Relaxed structures: MgTaN2

In MgTaN2, every Mg atom was replaced by Cu, Zn or Cd. Each began in the structure of MgTaN2, and the atoms and the lattice relaxed within its symmetry.

MgTaN2 (I41/amd), relaxed in optB86b-vdW (VASP):
{"group": "I4_1/amd", "origin": 2, "cell": {"a": 4.299, "c": 8.838}, "sites": [["Mg", "4b", 0, 0.25, 0.375], ["N", "8e", 0, 0.25, 0.127], ["Ta", "4a", 0, 0.25, 0.875]]}

MgTaN2 (I41/amd), relaxed in TM (VASP):
{"group": "I4_1/amd", "origin": 2, "cell": {"a": 4.291, "c": 8.812}, "sites": [["Mg", "4b", 0, 0.25, 0.375], ["N", "8e", 0, 0.25, 0.1277], ["Ta", "4a", 0, 0.25, 0.875]]}

CuTaN2 (I41/amd), relaxed in r2SCAN (our DFT code):
{"group": "I4_1/amd", "origin": 2, "cell": {"a": 4.011, "c": 10.911}, "sites": [["Cu", "4b", 0, 0.25, 0.375], ["N", "8e", 0, 0.25, 0.074], ["Ta", "4a", 0, 0.25, 0.875]]}

CuTaN2 (I41/amd), relaxed in PBEsol (our DFT code):
{"group": "I4_1/amd", "origin": 2, "cell": {"a": 3.973, "c": 11.019}, "sites": [["Cu", "4b", 0, 0.25, 0.375], ["N", "8e", 0, 0.25, 0.0724], ["Ta", "4a", 0, 0.25, 0.875]]}

CuTaN2 (I41/amd), relaxed in TM (VASP):
{"group": "I4_1/amd", "origin": 2, "cell": {"a": 4.014, "c": 10.902}, "sites": [["Cu", "4b", 0, 0.25, 0.375], ["N", "8e", 0, 0.25, 0.0741], ["Ta", "4a", 0, 0.25, 0.875]]}

CuTaN2 (I41/amd), relaxed in HSE06 (our DFT code):
{"group": "I4_1/amd", "origin": 2, "cell": {"a": 4.021, "c": 10.804}, "sites": [["Cu", "4b", 0, 0.25, 0.375], ["N", "8e", 0, 0.25, 0.0743], ["Ta", "4a", 0, 0.25, 0.875]]}

ZnTaN2 (I41/amd), relaxed in PBEsol (our DFT code):
{"group": "I4_1/amd", "origin": 2, "cell": {"a": 4.278, "c": 8.914}, "sites": [["N", "8e", 0, 0.25, 0.1254], ["Ta", "4a", 0, 0.25, 0.875], ["Zn", "4b", 0, 0.25, 0.375]]}

ZnTaN2 (I41/amd), relaxed in TM (VASP):
{"group": "I4_1/amd", "origin": 2, "cell": {"a": 4.295, "c": 8.943}, "sites": [["N", "8e", 0, 0.25, 0.126], ["Ta", "4a", 0, 0.25, 0.875], ["Zn", "4b", 0, 0.25, 0.375]]}

ZnTaN2 (I41/amd), relaxed in HSE06 (our DFT code):
{"group": "I4_1/amd", "origin": 2, "cell": {"a": 4.275, "c": 8.995}, "sites": [["N", "8e", 0, 0.25, 0.1249], ["Ta", "4a", 0, 0.25, 0.875], ["Zn", "4b", 0, 0.25, 0.375]]}

CdTaN2 (I41/amd), unstable to distortion according to a learned potential, relaxed in PBEsol (our DFT code):
{"group": "I4_1/amd", "origin": 2, "cell": {"a": 4.469, "c": 9.366}, "sites": [["Cd", "4b", 0, 0.25, 0.375], ["N", "8e", 0, 0.25, 0.1085], ["Ta", "4a", 0, 0.25, 0.875]]}

CdTaN2 (I41/amd), unstable to distortion according to a learned potential, relaxed in optB86b-vdW (VASP):
{"group": "I4_1/amd", "origin": 2, "cell": {"a": 4.509, "c": 9.428}, "sites": [["Cd", "4b", 0, 0.25, 0.375], ["N", "8e", 0, 0.25, 0.1072], ["Ta", "4a", 0, 0.25, 0.875]]}

CdTaN2 (I41/amd), unstable to distortion according to a learned potential, relaxed in TM (VASP):
{"group": "I4_1/amd", "origin": 2, "cell": {"a": 4.507, "c": 9.373}, "sites": [["Cd", "4b", 0, 0.25, 0.375], ["N", "8e", 0, 0.25, 0.1081], ["Ta", "4a", 0, 0.25, 0.875]]}

CdTaN2 (I41/amd), unstable to distortion according to a learned potential, relaxed in HSE06 (our DFT code):
{"group": "I4_1/amd", "origin": 2, "cell": {"a": 4.468, "c": 9.407}, "sites": [["Cd", "4b", 0, 0.25, 0.375], ["N", "8e", 0, 0.25, 0.1101], ["Ta", "4a", 0, 0.25, 0.875]]}

ZnTaN2 (I41/amd), held on the lattice of MgTaN2, relaxed in r2SCAN (our DFT code):
{"group": "I4_1/amd", "origin": 2, "cell": {"a": 4.288, "c": 8.842}, "sites": [["N", "8e", 0, 0.25, 0.126], ["Ta", "4a", 0, 0.25, 0.875], ["Zn", "4b", 0, 0.25, 0.375]]}

ZnTaN2 (I41/amd), held on the lattice of MgTaN2, relaxed in PBEsol (our DFT code):
{"group": "I4_1/amd", "origin": 2, "cell": {"a": 4.28, "c": 8.8}, "sites": [["N", "8e", 0, 0.25, 0.1263], ["Ta", "4a", 0, 0.25, 0.875], ["Zn", "4b", 0, 0.25, 0.375]]}

ZnTaN2 (I41/amd), held on the lattice of MgTaN2, relaxed in TM (VASP):
{"group": "I4_1/amd", "origin": 2, "cell": {"a": 4.291, "c": 8.812}, "sites": [["N", "8e", 0, 0.25, 0.127], ["Ta", "4a", 0, 0.25, 0.875], ["Zn", "4b", 0, 0.25, 0.375]]}

ZnTaN2 (I41/amd), held on the lattice of MgTaN2, relaxed in HSE06 (our DFT code):
{"group": "I4_1/amd", "origin": 2, "cell": {"a": 4.274, "c": 8.834}, "sites": [["N", "8e", 0, 0.25, 0.126], ["Ta", "4a", 0, 0.25, 0.875], ["Zn", "4b", 0, 0.25, 0.375]]}
